Relaxed structures: TiCl3

Sheets with different numbers of (0001) layers were taken from layered TiCl3, stacked as in the bulk. Each sheet stands free in vacuum, and its atoms and in-plane lattice relaxed.

A sheet of TiCl3 (R-3), 1 layer, spin-polarized, relaxed in r2SCAN+D3(BJ) (VASP):
8
Lattice="6.1083 0 0 -3.0542 5.29 0 0 0 15.8069" pbc="T T F"
Cl 2.156 0 6.513
Cl -1.078 1.867 6.513
Cl 1.976 3.423 6.513
Ti 3.054 1.763 7.903
Ti 0 3.527 7.903
Cl 3.953 0 9.294
Cl 1.078 1.867 9.294
Cl -1.976 3.423 9.294

A sheet of TiCl3 (R-3), 2 layers, spin-polarized, relaxed in r2SCAN+D3(BJ) (VASP):
16
Lattice="6.0984 0 0 -3.0492 5.2813 0 0 0 21.6184" pbc="T T F"
Cl -1.074 1.862 6.494
Cl 1.974 3.42 6.494
Cl -0.9 5.281 6.494
Ti 3.049 1.76 7.884
Ti 0 3.521 7.887
Cl 3.956 0.002 9.271
Cl 1.073 1.854 9.271
Cl 4.118 3.425 9.271
Cl -0.907 1.758 12.347
Cl 1.98 3.616 12.347
Cl -1.073 5.188 12.347
Ti 0 0 13.734
Ti 0 3.521 13.731
Cl 0.9 1.761 15.124
Cl -1.974 3.622 15.124
Cl 1.074 5.18 15.124
